Computed properties of Al7P3As2Sb2 (R3m)

The starting structure is that of AlP (F-43m), with 2/7 of the P replaced by As and 2/7 of the P replaced by Sb in one ordered arrangement.

VASP relaxed the cell in r2SCAN, with PBE PAW potentials (Al, P, As, Sb), a 450 eV cutoff, Gaussian smearing of 0.02 eV. That geometry also served for the hybrid B3LYP (VASP). A copy was also relaxed with PBEsol (VASP).

Computing times, on virtual CPUs of a shared Intel Xeon server
Method | k-points | One run
r2SCAN (VASP) | 7×7×7 | 4.4 min on 4 CPUs
PBEsol (VASP) | 7×7×7 | 3.3 min on 1 CPU
revTPSS (VASP) | 7×7×7 | 18 min on 2 CPUs
B3LYP (VASP) | 4×4×4 | 6.2 min on 16 CPUs
One run is the wall time to compute the 14-atom cell from scratch, at fixed geometry with those k-points, plus any analysis of its bands, orbitals and charges, which differs between methods.

The formation energy's elemental references include orthorhombic P.

Band gap (eV): r2SCAN gives 0.62, B3LYP gives 1.63, PBEsol gives 0.24
Formation energy (eV/atom): r2SCAN gives −0.509, PBEsol gives −0.344
Volume per atom (Å³): r2SCAN gives 23.56, PBEsol gives 23.51
Bulk modulus (GPa): PBEsol gives 70

In r2SCAN the gap is indirect; the valence edge is mainly Sb p.

At 0 K, PBEsol finds no imaginary vibration at the zone centre.

data_Al7P3As2Sb2
_symmetry_space_group_name_H-M 'R3m'
_symmetry_Int_Tables_number 160
_cell_length_a 4.048
_cell_length_b 4.048
_cell_length_c 69.72
_cell_angle_alpha 90
_cell_angle_beta 90
_cell_angle_gamma 120
loop_
_atom_site_label
_atom_site_fract_x
_atom_site_fract_y
_atom_site_fract_z
Al1 0 0 0.0015
Al2 0 0 0.715
Al3 0 0 0.4258
Al4 0 0 0.146
Al5 0 0 0.8595
Al6 0 0 0.5704
Al7 0 0 0.2813
P1 0 0 0.3918
P2 0 0 0.5364
P3 0 0 0.2473
As1 0 0 0.6797
As2 0 0 0.8242
Sb1 0 0 0.1079
Sb2 0 0 0.9634